Computed properties of Sc2ZrNiAu2Al3 (Amm2)

The starting structure is a calculated one from the Open Quantum Materials Database.

Our DFT code relaxed the cell in r2SCAN, with our DFT code's soft PAW datasets, plane waves to 500 eV, Gaussian smearing of 0.1 eV. That geometry also served for the hybrid HSE06 (our DFT code). A copy was also relaxed with PBEsol (our DFT code) and the machine-learned potential PET-OMat-S.

Computing times, on virtual CPUs of a shared AMD EPYC server
Method | k-points | One run
r2SCAN (our DFT code) | 9×5×5 | 1.7 min on 1 CPU
r2SCAN (VASP) | 9×5×5 | not given
PBEsol (our DFT code) | 9×5×5 | 60 s on 1 CPU
MS1 (VASP) | 9×5×5 | not given
r2SCAN+rVV10 (our DFT code) | 9×5×5 | 58 s on 1 CPU
HSE06 (our DFT code) | 9×5×5 | 3.2 min on 6 CPUs
PET-OMat-S | n/a | under 1 s on 1 CPU
One run is the wall time to compute the 9-atom cell from scratch, at fixed geometry with those k-points, plus any analysis of its bands, orbitals and charges, which differs between methods.

The properties listed below are for a state with no moment on Ni. HSE06 tends to make a metal's bands too wide and its moments too large, so a GGA is often nearer to measurement. The density of states is a broadened average over interpolated bands, and can be 20% or more from the value at the Fermi level itself.

Property | Method and value
Formation energy (eV/atom) | r2SCAN gives −0.781, PBEsol gives −0.751, PET-OMat-S gives −0.725
Volume per atom (Å³) | r2SCAN gives 17.51, PBEsol gives 17.19, PET-OMat-S gives 17.81
Bulk modulus (GPa) | PBEsol gives 127, PET-OMat-S gives 109
Density of states at E_F (states/eV per atom) | r2SCAN gives 0.39, HSE06 gives 0.29, PBEsol gives 0.42
Shear modulus (GPa) | PBEsol gives 61, PET-OMat-S gives 38
Debye temperature from elasticity (K) | PBEsol gives 362, PET-OMat-S gives 292
Highest phonon at Γ (cm⁻¹) | PBEsol gives 312, PET-OMat-S gives 287

It has no band gap in r2SCAN. It has none in HSE06 either.

At 0 K, PBEsol finds no imaginary vibration at the zone centre, though PET-OMat-S finds it unstable, with imaginary vibration in a supercell of 18 atoms (down to 28i cm⁻¹).

The crystal is orthorhombic (Amm2). Its primitive cell in fractional coordinates:
a, b, c = 3.565, 7.165, 7.165 Å; α, β, γ = 120.53°, 90°, 90°
Al 0.5 0.9581 0.9581
Al 0.5 0.4374 0.197
Al 0.5 0.197 0.4374
Sc 0 0.1971 0.8018
Sc 0 0.8018 0.1971
Ni 0 0.2012 0.2012
Zr 0 0.5943 0.5943
Au 0.5 0.8658 0.5293
Au 0.5 0.5293 0.8658